Relaxed structures: Hf3Ti3C2N4

In Hf3Ti3C2N4, one Hf atom in 12 (site 2 of 3) was replaced by Nb or Mo. All runs used one cell of 48 atoms, in which the atoms and the lattice relaxed.

Hf3Ti3C2N4 (P3m1), relaxed in HSE12s:
{"group": "P3m1", "cell": {"a": 3.118, "c": 15.208}, "sites": [["C", "1a", 0, 0, 0.2506], ["C", "1b", "1/3", "2/3", 0.5862], ["Hf", "1a", 0, 0, 0.0061], ["Hf", "1a", 0, 0, 0.4983], ["Hf", "1b", "1/3", "2/3", 0.8304], ["N", "1a", 0, 0, 0.7461], ["N", "1b", "1/3", "2/3", 0.0899], ["N", "1c", "2/3", "1/3", 0.41], ["N", "1c", "2/3", "1/3", 0.9185], ["Ti", "1b", "1/3", "2/3", 0.3272], ["Ti", "1c", "2/3", "1/3", 0.1733], ["Ti", "1c", "2/3", "1/3", 0.6635]]}

Nb substituting for Hf (site 2 of 3) in Hf3Ti3C2N4 (P3m1), 1 in 12, relaxed in r2SCAN:
{"group": "P3m1", "cell": {"a": 6.264, "c": 15.272}, "sites": [["C", "1a", 0, 0, 0.5859], ["C", "1b", "1/3", "2/3", 0.2502], ["C", "3d", 0.3334, 0.1667, 0.2502], ["C", "3d", 0.5005, 0.001, 0.5858], ["Hf", "1b", "1/3", "2/3", 0.007], ["Hf", "1b", "1/3", "2/3", 0.4994], ["Hf", "3d", 0.3285, 0.1643, 0.0035], ["Hf", "3d", 0.3328, 0.1664, 0.4983], ["Hf", "3d", 0.5001, 0.0002, 0.8295], ["N", "1a", 0, 0, 0.088], ["N", "1b", "1/3", "2/3", 0.7481], ["N", "1c", "2/3", "1/3", 0.4113], ["N", "1c", "2/3", "1/3", 0.9179], ["N", "3d", 0.1668, 0.3335, 0.4115], ["N", "3d", 0.1721, 0.3441, 0.9193], ["N", "3d", 0.3366, 0.1683, 0.7466], ["N", "3d", 0.5007, 0.0014, 0.0873], ["Nb", "1a", 0, 0, 0.8357], ["Ti", "1a", 0, 0, 0.3276], ["Ti", "1c", "2/3", "1/3", 0.1726], ["Ti", "1c", "2/3", "1/3", 0.6617], ["Ti", "3d", 0, 0.5, 0.3271], ["Ti", "3d", 0.164, 0.3279, 0.6656], ["Ti", "3d", 0.1656, 0.3312, 0.1736]]}

Nb substituting for Hf (site 2 of 3) in Hf3Ti3C2N4 (P3m1), 1 in 12, relaxed in PBEsol:
{"group": "P3m1", "cell": {"a": 6.223, "c": 15.16}, "sites": [["C", "1a", 0, 0, 0.5861], ["C", "1b", "1/3", "2/3", 0.2503], ["C", "3d", 0.3334, 0.1667, 0.2503], ["C", "3d", 0.5004, 0.0009, 0.5861], ["Hf", "1b", "1/3", "2/3", 0.0066], ["Hf", "1b", "1/3", "2/3", 0.4989], ["Hf", "3d", 0.3301, 0.1651, 0.0043], ["Hf", "3d", 0.333, 0.1665, 0.498], ["Hf", "3d", 0.5001, 0.0001, 0.8297], ["N", "1a", 0, 0, 0.0893], ["N", "1b", "1/3", "2/3", 0.7467], ["N", "1c", "2/3", "1/3", 0.4105], ["N", "1c", "2/3", "1/3", 0.918], ["N", "3d", 0.1668, 0.3335, 0.4106], ["N", "3d", 0.17, 0.3401, 0.9188], ["N", "3d", 0.3347, 0.1674, 0.746], ["N", "3d", 0.5003, 0.0006, 0.0889], ["Nb", "1a", 0, 0, 0.8335], ["Ti", "1a", 0, 0, 0.3279], ["Ti", "1c", "2/3", "1/3", 0.1722], ["Ti", "1c", "2/3", "1/3", 0.6627], ["Ti", "3d", 0.0001, 0.5, 0.3276], ["Ti", "3d", 0.1644, 0.3288, 0.6658], ["Ti", "3d", 0.1658, 0.3317, 0.1729]]}

Nb substituting for Hf (site 2 of 3) in Hf3Ti3C2N4 (P3m1), 1 in 12, relaxed in r2SCAN+SOC:
{"group": "P3m1", "cell": {"a": 6.262, "c": 15.268}, "sites": [["C", "1a", 0, 0, 0.5859], ["C", "1b", "1/3", "2/3", 0.2501], ["C", "3d", 0.3334, 0.1667, 0.2502], ["C", "3d", 0.5005, 0.001, 0.5858], ["Hf", "1b", "1/3", "2/3", 0.007], ["Hf", "1b", "1/3", "2/3", 0.4994], ["Hf", "3d", 0.3285, 0.1642, 0.0034], ["Hf", "3d", 0.3328, 0.1664, 0.4983], ["Hf", "3d", 0.5001, 0.0002, 0.8295], ["N", "1a", 0, 0, 0.088], ["N", "1b", "1/3", "2/3", 0.7481], ["N", "1c", "2/3", "1/3", 0.4113], ["N", "1c", "2/3", "1/3", 0.9179], ["N", "3d", 0.1668, 0.3335, 0.4116], ["N", "3d", 0.1721, 0.3442, 0.9193], ["N", "3d", 0.3367, 0.1684, 0.7467], ["N", "3d", 0.5007, 0.0014, 0.0872], ["Nb", "1a", 0, 0, 0.8357], ["Ti", "1a", 0, 0, 0.3276], ["Ti", "1c", "2/3", "1/3", 0.1726], ["Ti", "1c", "2/3", "1/3", 0.6617], ["Ti", "3d", 0.164, 0.3279, 0.6656], ["Ti", "3d", 0.1656, 0.3312, 0.1736], ["Ti", "3d", 0.5, 0, 0.3271]]}

Nb substituting for Hf (site 2 of 3) in Hf3Ti3C2N4 (P3m1), 1 in 12, relaxed in HSE06:
{"group": "P3m1", "cell": {"a": 6.239, "c": 15.228}, "sites": [["C", "1a", 0, 0, 0.5864], ["C", "1b", "1/3", "2/3", 0.2503], ["C", "3d", 0.3335, 0.1667, 0.2503], ["C", "3d", 0.5005, 0.0011, 0.5864], ["Hf", "1b", "1/3", "2/3", 0.0071], ["Hf", "1b", "1/3", "2/3", 0.4992], ["Hf", "3d", 0.3278, 0.1639, 0.0033], ["Hf", "3d", 0.3328, 0.1664, 0.4981], ["Hf", "3d", 0.5001, 0.0001, 0.8295], ["N", "1a", 0, 0, 0.0894], ["N", "1b", "1/3", "2/3", 0.747], ["N", "1c", "2/3", "1/3", 0.4103], ["N", "1c", "2/3", "1/3", 0.918], ["N", "3d", 0.1668, 0.3336, 0.4106], ["N", "3d", 0.1725, 0.3451, 0.9194], ["N", "3d", 0.3362, 0.1681, 0.7457], ["N", "3d", 0.5007, 0.0014, 0.0884], ["Nb", "1a", 0, 0, 0.8369], ["Ti", "1a", 0, 0, 0.3274], ["Ti", "1c", "2/3", "1/3", 0.1727], ["Ti", "1c", "2/3", "1/3", 0.6613], ["Ti", "3d", 0, 0.5, 0.3269], ["Ti", "3d", 0.1638, 0.3276, 0.6655], ["Ti", "3d", 0.1655, 0.3309, 0.1737]]}

Nb substituting for Hf (site 2 of 3) in Hf3Ti3C2N4 (P3m1), 1 in 12, relaxed in HSE12s:
{"group": "P3m1", "cell": {"a": 6.224, "c": 15.206}, "sites": [["C", "1a", 0, 0, 0.5866], ["C", "1b", "1/3", "2/3", 0.2502], ["C", "3d", 0.3334, 0.1667, 0.2502], ["C", "3d", 0.5005, 0.001, 0.5866], ["Hf", "1b", "1/3", "2/3", 0.007], ["Hf", "1b", "1/3", "2/3", 0.4991], ["Hf", "3d", 0.328, 0.164, 0.0033], ["Hf", "3d", 0.3328, 0.1664, 0.4981], ["Hf", "3d", 0.5001, 0.0002, 0.8297], ["N", "1a", 0, 0, 0.0898], ["N", "1b", "1/3", "2/3", 0.7468], ["N", "1c", "2/3", "1/3", 0.41], ["N", "1c", "2/3", "1/3", 0.9181], ["N", "3d", 0.1668, 0.3335, 0.4102], ["N", "3d", 0.1725, 0.3451, 0.9195], ["N", "3d", 0.336, 0.168, 0.7455], ["N", "3d", 0.5007, 0.0013, 0.0888], ["Nb", "1a", 0, 0, 0.837], ["Ti", "1a", 0, 0, 0.3275], ["Ti", "1c", "2/3", "1/3", 0.1726], ["Ti", "1c", "2/3", "1/3", 0.6615], ["Ti", "3d", 0, 0.5, 0.3271], ["Ti", "3d", 0.1639, 0.3279, 0.6654], ["Ti", "3d", 0.1655, 0.331, 0.1736]]}

Mo substituting for Hf (site 2 of 3) in Hf3Ti3C2N4 (P3m1), 1 in 12, relaxed in r2SCAN:
{"group": "P3m1", "cell": {"a": 6.261, "c": 15.261}, "sites": [["C", "1a", 0, 0, 0.5861], ["C", "1b", "1/3", "2/3", 0.2498], ["C", "3d", 0.3337, 0.1668, 0.2499], ["C", "3d", 0.5006, 0.0011, 0.5862], ["Hf", "1b", "1/3", "2/3", 0.0084], ["Hf", "1b", "1/3", "2/3", 0.4995], ["Hf", "3d", 0.3268, 0.1634, 0.0019], ["Hf", "3d", 0.3327, 0.1664, 0.4982], ["Hf", "3d", 0.5002, 0.0004, 0.829], ["Mo", "1a", 0, 0, 0.8419], ["N", "1a", 0, 0, 0.0873], ["N", "1b", "1/3", "2/3", 0.7482], ["N", "1c", "2/3", "1/3", 0.411], ["N", "1c", "2/3", "1/3", 0.917], ["N", "3d", 0.1668, 0.3335, 0.4113], ["N", "3d", 0.1746, 0.3492, 0.9198], ["N", "3d", 0.3342, 0.1671, 0.7479], ["N", "3d", 0.5011, 0.0021, 0.0865], ["Ti", "1a", 0, 0, 0.3275], ["Ti", "1c", "2/3", "1/3", 0.1726], ["Ti", "1c", "2/3", "1/3", 0.6599], ["Ti", "3d", 0.1637, 0.3274, 0.6658], ["Ti", "3d", 0.1654, 0.3307, 0.1735], ["Ti", "3d", 0.5, 0, 0.327]]}

Mo substituting for Hf (site 2 of 3) in Hf3Ti3C2N4 (P3m1), 1 in 12, relaxed in PBEsol:
{"group": "P3m1", "cell": {"a": 6.216, "c": 15.157}, "sites": [["C", "1a", 0, 0, 0.5863], ["C", "1b", "1/3", "2/3", 0.2501], ["C", "3d", 0.3336, 0.1668, 0.2501], ["C", "3d", 0.5006, 0.0012, 0.5865], ["Hf", "1b", "1/3", "2/3", 0.0077], ["Hf", "1b", "1/3", "2/3", 0.4991], ["Hf", "3d", 0.3288, 0.1644, 0.0029], ["Hf", "3d", 0.3328, 0.1664, 0.4979], ["Hf", "3d", 0.5001, 0.0003, 0.8294], ["Mo", "1a", 0, 0, 0.8383], ["N", "1a", 0, 0, 0.0887], ["N", "1b", "1/3", "2/3", 0.7469], ["N", "1c", "2/3", "1/3", 0.4103], ["N", "1c", "2/3", "1/3", 0.9173], ["N", "3d", 0.1668, 0.3336, 0.4105], ["N", "3d", 0.1721, 0.3442, 0.9191], ["N", "3d", 0.3325, 0.1663, 0.7469], ["N", "3d", 0.5006, 0.0011, 0.0881], ["Ti", "1a", 0, 0, 0.3279], ["Ti", "1c", "2/3", "1/3", 0.1723], ["Ti", "1c", "2/3", "1/3", 0.6608], ["Ti", "3d", 0.0001, 0.5001, 0.3275], ["Ti", "3d", 0.1638, 0.3277, 0.6663], ["Ti", "3d", 0.1656, 0.3313, 0.1728]]}

Mo substituting for Hf (site 2 of 3) in Hf3Ti3C2N4 (P3m1), 1 in 12, relaxed in r2SCAN+SOC:
{"group": "P3m1", "cell": {"a": 6.259, "c": 15.258}, "sites": [["C", "1a", 0, 0, 0.586], ["C", "1b", "1/3", "2/3", 0.2498], ["C", "3d", 0.3337, 0.1668, 0.2499], ["C", "3d", 0.5006, 0.0011, 0.5862], ["Hf", "1b", "1/3", "2/3", 0.0084], ["Hf", "1b", "1/3", "2/3", 0.4995], ["Hf", "3d", 0.3268, 0.1634, 0.0018], ["Hf", "3d", 0.3327, 0.1663, 0.4982], ["Hf", "3d", 0.5002, 0.0004, 0.829], ["Mo", "1a", 0, 0, 0.8419], ["N", "1a", 0, 0, 0.0872], ["N", "1b", "1/3", "2/3", 0.7483], ["N", "1c", "2/3", "1/3", 0.4111], ["N", "1c", "2/3", "1/3", 0.917], ["N", "3d", 0.1668, 0.3335, 0.4114], ["N", "3d", 0.1746, 0.3493, 0.9198], ["N", "3d", 0.3344, 0.1672, 0.7479], ["N", "3d", 0.5011, 0.0022, 0.0864], ["Ti", "1a", 0, 0, 0.3275], ["Ti", "1c", "2/3", "1/3", 0.1726], ["Ti", "1c", "2/3", "1/3", 0.6599], ["Ti", "3d", 0.1637, 0.3274, 0.6658], ["Ti", "3d", 0.1654, 0.3307, 0.1735], ["Ti", "3d", 0.5, 0, 0.327]]}

Mo substituting for Hf (site 2 of 3) in Hf3Ti3C2N4 (P3m1), 1 in 12, relaxed in HSE06:
{"group": "P3m1", "cell": {"a": 6.237, "c": 15.209}, "sites": [["C", "1a", 0, 0, 0.5865], ["C", "1b", "1/3", "2/3", 0.2499], ["C", "3d", 0.3337, 0.1669, 0.25], ["C", "3d", 0.5006, 0.0012, 0.5868], ["Hf", "1b", "1/3", "2/3", 0.0089], ["Hf", "1b", "1/3", "2/3", 0.4993], ["Hf", "3d", 0.3267, 0.1634, 0.0019], ["Hf", "3d", 0.3327, 0.1663, 0.4981], ["Hf", "3d", 0.5002, 0.0003, 0.829], ["Mo", "1a", 0, 0, 0.8425], ["N", "1a", 0, 0, 0.0885], ["N", "1b", "1/3", "2/3", 0.7472], ["N", "1c", "2/3", "1/3", 0.4101], ["N", "1c", "2/3", "1/3", 0.9171], ["N", "3d", 0.1668, 0.3335, 0.4104], ["N", "3d", 0.1749, 0.3498, 0.9201], ["N", "3d", 0.3337, 0.1669, 0.7471], ["N", "3d", 0.5011, 0.0021, 0.0875], ["Ti", "1a", 0, 0, 0.3272], ["Ti", "1c", "2/3", "1/3", 0.1728], ["Ti", "1c", "2/3", "1/3", 0.6597], ["Ti", "3d", 0.1636, 0.3272, 0.6657], ["Ti", "3d", 0.1653, 0.3306, 0.1735], ["Ti", "3d", 0.5001, 0.0002, 0.3268]]}

Mo substituting for Hf (site 2 of 3) in Hf3Ti3C2N4 (P3m1), 1 in 12, relaxed in HSE12s:
{"group": "P3m1", "cell": {"a": 6.223, "c": 15.183}, "sites": [["C", "1a", 0, 0, 0.5868], ["C", "1b", "1/3", "2/3", 0.2499], ["C", "3d", 0.3337, 0.1668, 0.25], ["C", "3d", 0.5005, 0.0011, 0.587], ["Hf", "1b", "1/3", "2/3", 0.0089], ["Hf", "1b", "1/3", "2/3", 0.4992], ["Hf", "3d", 0.3269, 0.1635, 0.0019], ["Hf", "3d", 0.3327, 0.1664, 0.4981], ["Hf", "3d", 0.5002, 0.0003, 0.8291], ["Mo", "1a", 0, 0, 0.8421], ["N", "1a", 0, 0, 0.0889], ["N", "1b", "1/3", "2/3", 0.747], ["N", "1c", "2/3", "1/3", 0.4097], ["N", "1c", "2/3", "1/3", 0.9171], ["N", "3d", 0.1668, 0.3336, 0.41], ["N", "3d", 0.175, 0.35, 0.9202], ["N", "3d", 0.3342, 0.1671, 0.7467], ["N", "3d", 0.5011, 0.0022, 0.0879], ["Ti", "1a", 0, 0, 0.3273], ["Ti", "1c", "2/3", "1/3", 0.1727], ["Ti", "1c", "2/3", "1/3", 0.6599], ["Ti", "3d", 0.1636, 0.3271, 0.6657], ["Ti", "3d", 0.1653, 0.3306, 0.1734], ["Ti", "3d", 0.5001, 0.0002, 0.3268]]}
